Crystal record: ZrNb4VIr2 (P-4m2)

This crystal was built from TiNb5Ir2 (P-4m2) by replacing Ti by Zr, then replacing 20% of the Nb by V in an ordered pattern.

How was it computed?
We optimised the atoms and lattice with plane-wave r2SCAN in VASP, keeping the symmetry. We then ran AM05 (VASP) on the result. For comparison we relaxed it with PBEsol (Quantum ESPRESSO) and the machine-learned potential PET-MAD-S 1.6.

Computing times, on virtual CPUs of a shared Intel Xeon server
Method | k-points | One run
r2SCAN (VASP) | 8×8×8 | not given
PBEsol (Quantum ESPRESSO) | 8×8×8 | 3.2 min on 8 CPUs
AM05 (VASP) | 8×8×8 | not given
MS1 (VASP) | 8×8×8 | not given
PET-MAD-S 1.6 | n/a | under 1 s on 1 CPU
One run is the wall time to compute the 8-atom cell from scratch, at fixed geometry with those k-points, plus any analysis of its bands, orbitals and charges, which differs between methods.

The density of states is a broadened average over interpolated bands, and can be 20% or more from the value at the Fermi level itself.

Where are the atoms?
The crystal is tetragonal (P-4m2). Its primitive cell in extended XYZ format, in Å:
8
Lattice="5.1415 0 0 0 5.1415 0 0 0 5.1185" pbc="T T T"
Zr 0 0 0
V 0 0 2.559
Nb 2.571 1.288 1.295
Nb 1.288 2.571 3.823
Nb 2.571 3.854 1.295
Nb 3.854 2.571 3.823
Ir 2.571 0 3.815
Ir 0 2.571 1.304

What does the calculation predict?
Property | r2SCAN | PBEsol | PET-MAD-S 1.6 | AM05
Formation energy (eV/atom) | −0.474 | −0.407 | −0.432 | n/a
Volume per atom (Å³) | 16.91 | 16.52 | 16.96 | n/a
Bulk modulus (GPa) | n/a | n/a | 175 | n/a
Density of states within 0.4 eV of E_F (states/eV per atom) | 0.70 | 0.79 | n/a | 0.80

It has no band gap in r2SCAN, and the states at the Fermi level are mainly Nb d and V d. The hybrid HSE06 in the program VASP has no result, as it failed a test of convergence.

What is known of its stability?
At 0 K, PET-MAD-S 1.6 finds no imaginary vibration in a supercell of 64 atoms. Its r2SCAN energy of mixing from ZrNb5Ir2 and ZrV5Ir2 in the P-4m2 structure is +14 meV/atom.